Relaxed structures: InAl2BN4

In InAl2BN4, one In atom in 8 was replaced by Sc or Ti. All runs used one cell of 64 atoms, in which the atoms and the lattice relaxed.

Sc substituting for In in InAl2BN4 (P-42m), 1 in 8, relaxed in r2SCAN:
{"group": "I-42m", "cell": {"a": 8.758, "c": 17.067}, "sites": [["Al", "16j", 0.0002, 0.25, 0.8751], ["Al", "16j", 0.0002, 0.2496, 0.6248], ["B", "8i", 0.2495, 0.2495, 0.5], ["B", "8i", 0.2498, 0.2498, 0.2501], ["In", "2a", 0, 0, 0], ["In", "4c", 0, 0.5, 0], ["In", "4d", 0, 0.5, 0.25], ["In", "4e", 0, 0, 0.2502], ["N", "8i", 0.1416, 0.1416, 0.4405], ["N", "8i", 0.1455, 0.1455, 0.189], ["N", "8i", 0.1459, 0.1459, 0.939], ["N", "8i", 0.146, 0.146, 0.6892], ["N", "16j", 0.1453, 0.3541, 0.3113], ["N", "16j", 0.1455, 0.3542, 0.061], ["Sc", "2b", 0, 0, 0.5]]}

Sc substituting for In in InAl2BN4 (P-42m), 1 in 8, relaxed in PBEsol:
{"group": "I-42m", "cell": {"a": 8.75, "c": 17.051}, "sites": [["Al", "16j", 0.0002, 0.2499, 0.8751], ["Al", "16j", 0.0002, 0.2495, 0.6247], ["B", "8i", 0.2495, 0.2495, 0.4999], ["B", "8i", 0.2497, 0.2497, 0.2501], ["In", "2a", 0, 0, 0], ["In", "4c", 0, 0.5, 0], ["In", "4d", 0, 0.5, 0.25], ["In", "4e", 0, 0, 0.2502], ["N", "8i", 0.1419, 0.1419, 0.4412], ["N", "8i", 0.1461, 0.1461, 0.1894], ["N", "8i", 0.1466, 0.1466, 0.9394], ["N", "8i", 0.1466, 0.1466, 0.6896], ["N", "16j", 0.1459, 0.3534, 0.3109], ["N", "16j", 0.1462, 0.3535, 0.0605], ["Sc", "2b", 0, 0, 0.5]]}

Ti substituting for In in InAl2BN4 (P-42m), 1 in 8, spin-polarized, relaxed in r2SCAN:
{"group": "C2", "cell": {"a": 19.164, "b": 8.78, "c": 8.776, "beta": 116.41}, "sites": [["Al", "4c", 0.1236, 0.6247, 0.8764], ["Al", "4c", 0.1244, 0.8768, 0.1221], ["Al", "4c", 0.1249, 0.8758, 0.6249], ["Al", "4c", 0.1253, 0.1295, 0.373], ["Al", "4c", 0.1258, 0.3783, 0.6326], ["Al", "4c", 0.1274, 0.632, 0.3835], ["Al", "4c", 0.1284, 0.1149, 0.8856], ["Al", "4c", 0.1302, 0.3708, 0.1441], ["B", "4c", 0.0003, 0.8787, 0.7501], ["B", "4c", 0.0206, 0.4085, 0.3027], ["B", "4c", 0.2481, 0.3724, 0.9975], ["B", "4c", 0.2481, 0.8763, 0.4932], ["In", "2a", 0, 0.6198, 0], ["In", "2b", 0, 0.1262, 0.5], ["In", "2b", 0, 0.6288, 0.5], ["In", "4c", 0.2472, 0.1254, 0.2456], ["In", "4c", 0.2497, 0.1259, 0.75], ["N", "4c", 0.0554, 0.4735, 0.7103], ["N", "4c", 0.056, 0.986, 0.1995], ["N", "4c", 0.0595, 0.7777, 0.4122], ["N", "4c", 0.0604, 0.7709, 0.9161], ["N", "4c", 0.0616, 0.9824, 0.7073], ["N", "4c", 0.0635, 0.2762, 0.4225], ["N", "4c", 0.0651, 0.4855, 0.216], ["N", "4c", 0.0805, 0.2197, 0.993], ["N", "4c", 0.1866, 0.4791, 0.0446], ["N", "4c", 0.1866, 0.2683, 0.8368], ["N", "4c", 0.1872, 0.9838, 0.5405], ["N", "4c", 0.1875, 0.7749, 0.3298], ["N", "4c", 0.1885, 0.7681, 0.8325], ["N", "4c", 0.1902, 0.4825, 0.549], ["N", "4c", 0.1938, 0.9699, 0.0451], ["N", "4c", 0.1948, 0.2748, 0.3513], ["Ti", "2a", 0, 0.113, 0]]}

Ti substituting for In in InAl2BN4 (P-42m), 1 in 8, spin-polarized, relaxed in PBEsol:
{"group": "C2", "cell": {"a": 19.153, "b": 8.772, "c": 8.768, "beta": 116.45}, "sites": [["Al", "4c", 0.1238, 0.6252, 0.8757], ["Al", "4c", 0.1243, 0.878, 0.1215], ["Al", "4c", 0.1252, 0.1293, 0.3719], ["Al", "4c", 0.1253, 0.8755, 0.625], ["Al", "4c", 0.126, 0.3777, 0.6328], ["Al", "4c", 0.1277, 0.6323, 0.3829], ["Al", "4c", 0.1283, 0.1142, 0.8854], ["Al", "4c", 0.1303, 0.3712, 0.144], ["B", "4c", 0.0006, 0.8783, 0.7506], ["B", "4c", 0.0196, 0.407, 0.3003], ["B", "4c", 0.2478, 0.372, 0.9981], ["B", "4c", 0.248, 0.877, 0.493], ["In", "2a", 0, 0.6209, 0], ["In", "2b", 0, 0.126, 0.5], ["In", "2b", 0, 0.6303, 0.5], ["In", "4c", 0.2473, 0.1254, 0.2459], ["In", "4c", 0.2497, 0.1259, 0.7501], ["N", "4c", 0.0553, 0.4737, 0.7095], ["N", "4c", 0.0554, 0.9853, 0.1996], ["N", "4c", 0.0596, 0.7774, 0.4114], ["N", "4c", 0.0599, 0.7719, 0.9143], ["N", "4c", 0.0613, 0.9812, 0.7069], ["N", "4c", 0.063, 0.2765, 0.4211], ["N", "4c", 0.0644, 0.485, 0.2153], ["N", "4c", 0.0802, 0.2196, 0.9926], ["N", "4c", 0.1867, 0.2685, 0.8376], ["N", "4c", 0.1869, 0.4787, 0.0439], ["N", "4c", 0.1878, 0.9832, 0.5399], ["N", "4c", 0.188, 0.776, 0.33], ["N", "4c", 0.1897, 0.7698, 0.8348], ["N", "4c", 0.1902, 0.482, 0.5482], ["N", "4c", 0.1942, 0.9696, 0.0452], ["N", "4c", 0.1951, 0.2753, 0.3519], ["Ti", "2a", 0, 0.112, 0]]}
